Relaxed structures: NiGeO3

The Ni and Ge atoms of NiGeO3 were arranged in different patterns on the sites that they share. All patterns used one cell of 20 atoms with 8 of these sites, and the atoms and the lattice relaxed.

NiGeO3 (R-3), R-3 order with 25% unlike pairs, spin-polarized, relaxed in HSE06:
{"group": "R-3", "cell": {"a": 4.919, "c": 13.728}, "sites": [["Ge", "6c", 0, 0, 0.3466], ["Ni", "6c", 0, 0, 0.145], ["O", "18f", 0.0185, 0.3737, 0.9233]]}

NiGeO3 (R-3), R-3 order with 25% unlike pairs, spin-polarized, relaxed in PBEsol:
{"group": "R-3", "cell": {"a": 4.931, "c": 13.617}, "sites": [["Ge", "6c", 0, 0, 0.3479], ["Ni", "6c", 0, 0, 0.1458], ["O", "18f", 0.0171, 0.7047, 0.2551]]}

NiGeO3 (R-3), R-3 order with 25% unlike pairs, spin-polarized, relaxed in r2SCAN:
{"group": "R-3", "cell": {"a": 4.924, "c": 13.697}, "sites": [["Ge", "6c", 0, 0, 0.3471], ["Ni", "6c", 0, 0, 0.1452], ["O", "18f", 0.0189, 0.3728, 0.9228]]}

NiGeO3 (R32), R32 order with 88% unlike pairs, spin-polarized, not the ground state, relaxed in PBEsol:
{"group": "R32", "cell": {"a": 4.969, "c": 26.484}, "sites": [["Ge", "6c", 0, 0, 0.0513], ["Ge", "6c", 0, 0, 0.2017], ["Ni", "6c", 0, 0, 0.3039], ["Ni", "6c", 0, 0, 0.4502], ["O", "9d", 0, 0.7145, 0], ["O", "9e", 0, 0.6716, 0.5], ["O", "18f", 0.0135, 0.3106, 0.751]]}

NiGeO3 (R32), R32 order with 88% unlike pairs, spin-polarized, not the ground state, relaxed in r2SCAN:
{"group": "R32", "cell": {"a": 4.968, "c": 26.491}, "sites": [["Ge", "6c", 0, 0, 0.2982], ["Ge", "6c", 0, 0, 0.4489], ["Ni", "6c", 0, 0, 0.0499], ["Ni", "6c", 0, 0, 0.1959], ["O", "9d", 0, 0.6678, 0], ["O", "9e", 0, 0.7176, 0.5], ["O", "18f", 0.0177, 0.3127, 0.2512]]}

NiGeO3 (R32), R32 order with 75% unlike pairs, spin-polarized, relaxed in HSE06:
{"group": "R32", "cell": {"a": 4.976, "c": 13.283}, "sites": [["Ge", "6c", 0, 0, 0.4], ["Ni", "6c", 0, 0, 0.103], ["O", "9d", 0, 0.3334, 0], ["O", "9e", 0, 0.7167, 0.5]]}

NiGeO3 (R32), R32 order with 75% unlike pairs, spin-polarized, relaxed in PBEsol:
{"group": "R32", "cell": {"a": 4.969, "c": 13.308}, "sites": [["Ge", "6c", 0, 0, 0.3994], ["Ni", "6c", 0, 0, 0.1026], ["O", "9d", 0, 0.3266, 0], ["O", "9e", 0, 0.712, 0.5]]}

NiGeO3 (R32), R32 order with 75% unlike pairs, spin-polarized, relaxed in r2SCAN:
{"group": "R32", "cell": {"a": 4.976, "c": 13.293}, "sites": [["Ge", "6c", 0, 0, 0.3998], ["Ni", "6c", 0, 0, 0.1028], ["O", "9d", 0, 0.3316, 0], ["O", "9e", 0, 0.7151, 0.5]]}

NiGeO3 (R-3), R-3 order with 62% unlike pairs, spin-polarized, not the ground state, relaxed in HSE06:
{"group": "R-3", "cell": {"a": 4.994, "c": 27.15}, "sites": [["Ge", "6c", 0, 0, 0.0819], ["Ge", "6c", 0, 0, 0.3261], ["Ni", "6c", 0, 0, 0.1782], ["Ni", "6c", 0, 0, 0.4279], ["O", "18f", 0.0039, 0.2973, 0.8798], ["O", "18f", 0.0081, 0.3197, 0.3707]]}

NiGeO3 (R-3), R-3 order with 62% unlike pairs, spin-polarized, not the ground state, relaxed in PBEsol:
{"group": "R-3", "cell": {"a": 4.999, "c": 26.966}, "sites": [["Ge", "6c", 0, 0, 0.0812], ["Ge", "6c", 0, 0, 0.3267], ["Ni", "6c", 0, 0, 0.1779], ["Ni", "6c", 0, 0, 0.4297], ["O", "18f", 0.0022, 0.2983, 0.8779], ["O", "18f", 0.0089, 0.3191, 0.3718]]}

NiGeO3 (R-3), R-3 order with 62% unlike pairs, spin-polarized, not the ground state, relaxed in r2SCAN:
{"group": "R-3", "cell": {"a": 4.998, "c": 27.103}, "sites": [["Ge", "6c", 0, 0, 0.0819], ["Ge", "6c", 0, 0, 0.3261], ["Ni", "6c", 0, 0, 0.1782], ["Ni", "6c", 0, 0, 0.428], ["O", "18f", 0.0028, 0.2978, 0.8792], ["O", "18f", 0.0088, 0.3194, 0.3711]]}
